Relaxed structures: In3P2As

In In3P2As, one As atom in 4 was replaced by S, Ge or Sb. All runs used one cell of 24 atoms, in which the atoms and the lattice relaxed.

S substituting for As in In3P2As (Pmm2), 1 in 4, relaxed in r2SCAN (VASP):
24
Lattice="-4.2107 -0.0023 -5.9809 4.2107 -0.0023 -5.9809 0 -12.7516 -0.005" pbc="T T T"
In -0.005 -6.371 -11.946
In -2.105 -8.422 -8.95
In 2.105 -4.32 -8.965
In 2.105 -8.426 -8.929
In -2.105 -4.317 -8.938
In -2.105 -0.025 -8.947
In 2.105 -0.018 -8.934
P -0.007 -12.739 -7.477
P -0.009 -8.479 -7.464
P 0.008 -4.292 -7.479
In 0.016 -10.615 -6.052
In 0.006 -2.151 -6.058
In 0.005 -6.368 -5.965
S -2.105 -10.594 -4.467
As 2.105 -10.599 -4.455
P -2.105 -6.395 -4.496
P 2.105 -6.371 -4.488
As 2.105 -2.162 -4.486
As -2.105 -2.143 -4.498
P 0.007 -12.737 -1.496
P 0.009 -8.477 -1.483
P -0.008 -4.29 -1.498
In -0.016 -10.613 -0.071
In -0.006 -2.149 -0.078

S substituting for As in In3P2As (Pmm2), 1 in 4, relaxed in PBEsol (VASP):
24
Lattice="-4.1923 -0.002 -5.9527 4.1923 -0.002 -5.9527 0 -12.6993 -0.0042" pbc="T T T"
In -0.005 -6.344 -11.889
In -2.096 -8.383 -8.907
In 2.096 -8.396 -8.885
In -2.096 -4.304 -8.893
In 2.096 -4.305 -8.922
In -2.096 -0.026 -8.906
In 2.096 -0.009 -8.892
P -0.008 -12.686 -7.441
P -0.01 -8.443 -7.428
P 0.009 -4.275 -7.443
In 0.012 -10.57 -6.022
In 0.006 -2.141 -6.034
In 0.005 -6.342 -5.936
P -2.096 -6.372 -4.475
P 2.096 -6.344 -4.468
As 2.096 -2.158 -4.464
As -2.096 -2.133 -4.475
As 2.096 -10.554 -4.43
S -2.096 -10.549 -4.447
P 0.008 -12.684 -1.488
P 0.01 -8.441 -1.475
P -0.009 -4.273 -1.491
In -0.012 -10.568 -0.07
In -0.006 -2.139 -0.081

Ge substituting for As in In3P2As (Pmm2), 1 in 4, relaxed in r2SCAN (VASP):
24
Lattice="-4.1681 0 -6.0373 4.1681 0 -6.0373 0 -12.7009 0" pbc="T T T"
In 0.011 -6.349 -12.04
In 2.084 -12.686 -9.052
In 2.084 -8.413 -9.053
In -2.084 -8.397 -9.026
In -2.084 -4.298 -9.03
In 2.084 -4.298 -9.013
In -2.084 -0.007 -9.029
P 0.007 -8.406 -7.541
P -0.004 -4.272 -7.528
P 0.006 -0.025 -7.55
In -0.049 -10.569 -6.153
In -0.014 -2.136 -6.099
In -0.011 -6.349 -6.003
Ge -2.084 -10.553 -4.48
As 2.084 -10.555 -4.532
P -2.084 -6.329 -4.507
P 2.084 -6.347 -4.523
As -2.084 -2.163 -4.498
As 2.084 -2.15 -4.521
P -0.007 -8.406 -1.503
P 0.004 -4.272 -1.49
P -0.006 -0.025 -1.512
In 0.049 -10.569 -0.115
In 0.014 -2.136 -0.062

Ge substituting for As in In3P2As (Pmm2), 1 in 4, relaxed in PBEsol (VASP):
24
Lattice="-4.1452 0.0001 -6.0134 4.1452 0.0001 -6.0134 0 -12.6657 0.0003" pbc="T T T"
In 0.013 -6.33 -11.993
In 2.073 -12.655 -9.018
In -2.073 -8.371 -8.99
In 2.073 -8.383 -9.018
In -2.073 -4.29 -8.995
In 2.073 -4.289 -8.975
In -2.073 -0.005 -8.994
P 0.008 -8.38 -7.509
P -0.005 -4.262 -7.496
P 0.007 -0.026 -7.519
In -0.053 -10.54 -6.134
In -0.015 -2.131 -6.079
In -0.013 -6.33 -5.98
Ge -2.073 -10.522 -4.452
As 2.073 -10.524 -4.515
P -2.073 -6.31 -4.486
P 2.073 -6.33 -4.506
As -2.073 -2.16 -4.475
As 2.073 -2.145 -4.502
P -0.008 -8.38 -1.496
P 0.005 -4.262 -1.482
P -0.007 -0.026 -1.505
In 0.053 -10.54 -0.121
In 0.015 -2.131 -0.066

Sb substituting for As in In3P2As (Pmm2), 1 in 4, relaxed in r2SCAN (VASP):
24
Lattice="-4.2488 0.0003 -5.9999 4.2488 0.0003 -5.9999 0 -12.7542 0.0006" pbc="T T T"
In 0.005 -6.361 -11.956
In -2.124 -8.43 -8.977
In -2.124 -4.314 -8.958
In -2.124 -0.009 -8.978
In 2.124 -8.315 -8.924
In 2.124 -4.313 -8.943
In 2.124 -0.128 -8.926
P -0.002 -8.425 -7.499
P -0.002 -4.288 -7.49
P -0.003 -0.039 -7.509
In 0.083 -10.614 -6.145
In -0.005 -6.362 -5.956
In -0.004 -2.153 -6.047
Sb -2.124 -10.601 -4.494
As 2.124 -10.6 -4.501
P 2.124 -6.367 -4.499
P -2.124 -6.325 -4.501
As -2.124 -2.208 -4.503
As 2.124 -2.163 -4.498
P 0.002 -8.425 -1.499
P 0.002 -4.288 -1.49
P 0.003 -0.039 -1.509
In -0.083 -10.614 -0.145
In 0.004 -2.153 -0.047

Sb substituting for As in In3P2As (Pmm2), 1 in 4, relaxed in PBEsol (VASP):
24
Lattice="-4.2282 0.0003 -5.9787 4.2282 0.0003 -5.9787 0 -12.7092 0.0007" pbc="T T T"
In 0.004 -6.338 -11.912
In -2.114 -8.395 -8.944
In 2.114 -8.283 -8.892
In -2.114 -4.303 -8.924
In 2.114 -4.303 -8.908
In 2.114 -0.129 -8.895
In -2.114 -0.01 -8.947
P -0.003 -8.394 -7.471
P -0.002 -4.274 -7.463
P -0.003 -0.037 -7.482
In 0.084 -10.575 -6.13
In -0.003 -2.146 -6.029
In -0.004 -6.338 -5.934
Sb -2.114 -10.562 -4.475
As 2.114 -10.56 -4.481
P -2.114 -6.303 -4.487
P 2.114 -6.344 -4.483
As -2.114 -2.204 -4.487
As 2.114 -2.159 -4.48
P 0.003 -8.394 -1.492
P 0.002 -4.275 -1.484
P 0.003 -0.038 -1.503
In -0.084 -10.575 -0.151
In 0.003 -2.146 -0.05
